Relaxed structures: Mg3CoF8

Biaxial strain was applied to Mg3CoF8 in the (100) plane. Positive strain is tensile. Indices refer to the conventional cell of the ordered crystal (Cmmm). On the tetragonal axes of the simpler crystal in which Mg and Co aren't told apart, (100) is of the type {110}. The atoms and the rest of the lattice relaxed, so that the only stress is the imposed one.

Mg3CoF8 (Cmmm), -1% biaxial strain in the (100) plane, spin-polarized, relaxed in PBEsol (VASP):
{"group": "Cmmm", "cell": {"a": 6.503, "b": 6.576, "c": 6.096}, "sites": [["Co", "2a", 0, 0, 0], ["F", "4i", 0, 0.3054, 0], ["F", "4j", 0, 0.3028, 0.5], ["F", "8o", 0.1989, 0, 0.2558], ["Mg", "2d", 0, 0, 0.5], ["Mg", "4l", 0, 0.5, 0.252]]}

Mg3CoF8 (Cmmm), +1% biaxial strain in the (100) plane, spin-polarized, relaxed in PBEsol (VASP):
{"group": "Cmmm", "cell": {"a": 6.52, "b": 6.634, "c": 6.219}, "sites": [["Co", "2a", 0, 0, 0], ["F", "4g", 0.1937, 0.5, 0], ["F", "4h", 0.1961, 0.5, 0.5], ["F", "8n", 0, 0.198, 0.2554], ["Mg", "2d", 0, 0, 0.5], ["Mg", "4l", 0, 0.5, 0.2521]]}

Mg3CoF8 (Cmmm), +2% biaxial strain in the (100) plane, spin-polarized, relaxed in PBEsol (VASP):
{"group": "Cmmm", "cell": {"a": 6.493, "b": 6.7, "c": 6.281}, "sites": [["Co", "2a", 0, 0, 0], ["F", "4g", 0.1933, 0.5, 0], ["F", "4h", 0.1955, 0.5, 0.5], ["F", "8n", 0, 0.1974, 0.2553], ["Mg", "2d", 0, 0, 0.5], ["Mg", "4l", 0, 0.5, 0.2522]]}

Mg3CoF8 (Cmmm), +2% biaxial strain in the (100) plane, other dimensions held, spin-polarized, relaxed in PBEsol (VASP):
{"group": "Cmmm", "cell": {"a": 6.547, "b": 6.7, "c": 6.281}, "sites": [["Co", "2a", 0, 0, 0], ["F", "4g", 0.1934, 0.5, 0], ["F", "4h", 0.1955, 0.5, 0.5], ["F", "8n", 0, 0.1972, 0.2551], ["Mg", "2d", 0, 0, 0.5], ["Mg", "4l", 0, 0.5, 0.2521]]}
